Zn2Cu2Sn3SiP8 (C2)

This crystal was built from ZnSnP2 (I-42d) by replacing 25% of the Sn by Si in an ordered pattern, then replacing 50% of the Zn by Cu in an ordered pattern.

Structure relaxed by r2SCAN in the program VASP. Also run on that structure: the hybrid HSE06 (VASP). Relaxed separately: PBEsol (VASP).

Computing times, on virtual CPUs of a shared Intel Xeon server
Method | k-points | One run
r2SCAN (VASP) | 5×5×4 | not given
r2SCAN (GPAW) | 5×5×4 | 23 min on 8 CPUs
PBEsol (VASP) | 5×5×4 | not given
TASK (VASP) | 5×5×4 | not given
HSE06 (VASP) | 6×6×4 | not given
One run is the wall time to compute the 16-atom cell from scratch, at fixed geometry with those k-points, plus any analysis of its bands, orbitals and charges, which differs between methods. HSE06 (VASP) takes its exact exchange from every second k-point along each axis.

The formation energy's elemental references include orthorhombic P. HSE06 tends to make a metal's bands too wide and its moments too large, so a GGA is often nearer to measurement. The density of states is a broadened average over interpolated bands, and can be 20% or more from the value at the Fermi level itself.

The crystal is monoclinic (C2). Its primitive cell in POSCAR format:
Zn2Cu2Sn3SiP8
1.0
6.7445 -0.0169 -0.001
2.2414 -6.3612 0.001
0.002 0.0028 -7.7776
P Cu Zn Si Sn
8 2 2 1 3
Direct
0.3566 0.3617 0.2612
0.8965 0.8547 0.7635
0.3641 0.8945 0.0215
0.8756 0.3964 0.498
0.8617 0.8566 0.2388
0.3547 0.3965 0.7365
0.3945 0.8641 0.4785
0.8964 0.3756 0.002
0.5039 0.0039 0.25
0.9977 0.4977 0.75
0.9955 0.0034 0.0077
0.5034 0.4955 0.4923
0.9973 0.4973 0.25
0.502 0.002 0.75
0.4988 0.5013 0.006
0.0013 0.9988 0.494

At 0 K, the machine-learned potential PET-MAD-S 1.6 finds no imaginary vibration in a supercell of 64 atoms. Its r2SCAN energy of mixing from Zn4Sn3SiP8 and Cu4Sn3SiP8 in the C2 structure is +17 meV/atom.

Method | Formation energy (eV/atom) | Volume per atom (Å³) | Density of states within 0.4 eV of E_F (states/eV per atom)
r2SCAN | −0.163 | 20.84 | 0.37
HSE06 | n/a | n/a | 0.30
PBEsol | −0.110 | 20.58 | 0.35

It has no band gap in r2SCAN, and the states at the Fermi level are mainly P p and Cu d. It has none in HSE06 either.